Monoclinic ZnWSe4 from first principles

This crystal was modelled from ZnWO4 (P2/c) by replacing O by Se.

How was it computed?
Structure relaxed by PBEsol in the program VASP. Relaxed separately: the machine-learned potential PET-OMAD-S.

Computing times, on virtual CPUs of a shared Intel Xeon server
Method | k-points | One run
PBEsol (VASP) | 4×4×4 | 5.3 min on 1 CPU
HSE06 (VASP) | 2×2×2 | 5.1 min on 8 CPUs
PET-OMAD-S | n/a | under 1 s on 1 CPU
One run is the wall time to compute the 12-atom cell from scratch, at fixed geometry with those k-points, plus any analysis of its bands, orbitals and charges, which differs between methods.

Where are the atoms?
data_ZnWSe4
_symmetry_space_group_name_H-M 'P2/c'
_symmetry_Int_Tables_number 13
_cell_length_a 5.637
_cell_length_b 7.543
_cell_length_c 6.175
_cell_angle_alpha 90
_cell_angle_beta 90.78
_cell_angle_gamma 90
loop_
_atom_site_label
_atom_site_fract_x
_atom_site_fract_y
_atom_site_fract_z
Se1 0.2357 0.1168 0.0966
Se2 0.259 0.5887 0.0687
Zn1 0 0.1823 0.75
W1 0.5 0.3271 0.25

Zn has 6 Se at 2.53 to 2.79 Å; W has 6 Se at 2.37 to 2.64 Å.

What does the calculation predict?
Property | Method and value
Formation energy (eV/atom) | PBEsol gives −0.192
Volume per atom (Å³) | PBEsol gives 21.88, PET-OMAD-S gives 21.85
Bulk modulus (GPa) | PBEsol gives 59
Shear modulus (GPa) | PBEsol gives 15
Debye temperature from elasticity (K) | PBEsol gives 177
Highest TO phonon at Γ (cm⁻¹) | PBEsol gives 267, PET-OMAD-S gives 265

It has no band gap in PBEsol. N12 in the program VASP has no result, as its relaxation didn't settle in 14 steps. r2SCAN in the program GPAW has no result, as it relaxes the crystal to another structure.

What is known of its stability?
At 0 K, PBEsol finds a vibration that is very soft or unstable, though PBEsol in the program GPAW finds no imaginary vibration at the zone centre.